Rh2NiCuAl2 (P4mm)

Rh2NiCuAl2 was modelled from Ru2NiCuAl2 (P4mm; itself made from RuAl by substitution) by replacing Ru by Rh.

Method
The geometry is from r2SCAN (VASP, 500 eV cutoff) under symmetry constraints. Values from PBEsol (VASP) and the machine-learned potential SevenNet-0 follow a separate relaxation.

Computing times, on virtual CPUs of a shared Intel Xeon server
Method | k-points | One run
r2SCAN (VASP) | 10×10×2 | not given
r2SCAN (GPAW) | 10×10×2 | 6.3 min on 8 CPUs
PBEsol (VASP) | 10×10×2 | not given
SevenNet-0 | n/a | under 1 s on 1 CPU
One run is the wall time to compute the 12-atom cell from scratch, at fixed geometry with those k-points, plus any analysis of its bands, orbitals and charges, which differs between methods.

The properties listed below are for a state with no moment on Ni. The density of states is a broadened average over interpolated bands, and can be 20% or more from the value at the Fermi level itself.

Properties
Property | Method and value
Formation energy (eV/atom) | r2SCAN gives −0.662, PBEsol gives −0.617, SevenNet-0 gives −0.645
Volume per atom (Å³) | r2SCAN gives 12.55, PBEsol gives 12.46, SevenNet-0 gives 13.02
Bulk modulus (GPa) | SevenNet-0 gives 180
Density of states within 0.4 eV of E_F (states/eV per atom) | r2SCAN gives 0.51, PBEsol gives 0.56

It has no band gap in r2SCAN.

Stability
At 0 K, SevenNet-0 finds no imaginary vibration in a supercell of 48 atoms.

Structure
The crystal is tetragonal (P4mm). Its primitive cell in POSCAR format:
Rh2NiCuAl2
1.0
2.954 0 0
0 2.954 0
0 0 17.2578
Al Ni Cu Rh
4 2 2 4
Direct
0 0 0.0028
0 0 0.1655
0 0 0.3408
0 0 0.6627
0.5 0.5 0.0872
0.5 0.5 0.4151
0 0 0.4904
0 0 0.835
0.5 0.5 0.2513
0.5 0.5 0.5777
0.5 0.5 0.747
0.5 0.5 0.9246